Relaxed structures: Ni3Al5

The amount of Fe in Ni3Al5 was varied, by putting it in place of one Ni atom (site 2 of 2) in cells of 32 and 16 atoms. In each cell the atoms and the lattice relaxed.

Fe substituting for Ni (site 2 of 2) in Ni3Al5 (C2/m), 8.33% Fe, spin-polarized, relaxed in PBEsol:
32
Lattice="-1.5896 5.4303 4.1152 -1.5718 -5.4113 4.0968 9.3135 -0.0153 -0.0621" pbc="T T T"
Al 1.532 -0.002 1.906
Al 3.866 -1.426 2.01
Al 8.526 -1.3 1.986
Al 8.517 1.284 1.997
Al 3.868 1.413 2.02
Al 1.563 -2.697 2.15
Al 6.197 -0.008 2.13
Al 1.54 2.715 2.173
Ni 7.732 -5.397 4.036
Al 7.73 -2.707 4.04
Ni 7.723 -0.006 4.04
Ni 5.397 -4.074 4.05
Ni 0.743 -4.033 4.087
Ni 3.091 -2.708 4.075
Ni 5.407 -1.357 4.057
Ni 0.75 -1.35 4.088
Al 3.084 -0.007 4.074
Ni 0.757 1.334 4.089
Ni 5.416 1.359 4.064
Al -1.57 2.728 4.111
Ni 3.082 2.682 4.079
Fe 0.741 4.071 4.097
Ni 5.398 4.064 4.066
Al 3.052 5.415 4.084
Al 4.616 -2.706 5.985
Al -0.064 -0.002 6.027
Al 4.601 2.71 5.992
Al 2.288 -1.414 6.129
Al 2.28 1.414 6.127
Al -2.366 -1.273 6.167
Al 4.623 0.006 6.238
Al -2.37 1.317 6.165

Fe substituting for Ni (site 2 of 2) in Ni3Al5 (C2/m), 16.7% Fe, spin-polarized, relaxed in PBEsol:
16
Lattice="0.0226 -5.4272 -0.0172 -3.0862 2.7136 -4.0676 6.2455 -2.7525 -4.1462" pbc="T T T"
Ni 3.176 -5.446 -8.221
Al 2.388 -4.162 -6.168
Al 2.373 -1.324 -6.17
Al 4.722 -2.739 -6.063
Al 0.051 -0.018 -6.022
Ni 3.924 -4.1 -4.135
Al 1.587 -2.737 -4.12
Ni -0.742 -1.367 -4.096
Ni 3.913 -1.386 -4.127
Al -3.071 0.004 -4.072
Ni 1.586 -0.039 -4.117
Fe -0.753 1.347 -4.087
Al 3.125 -5.46 -2.207
Al -1.535 -2.715 -2.169
Al 0.806 -4.145 -2.069
Al 0.796 -1.302 -2.056
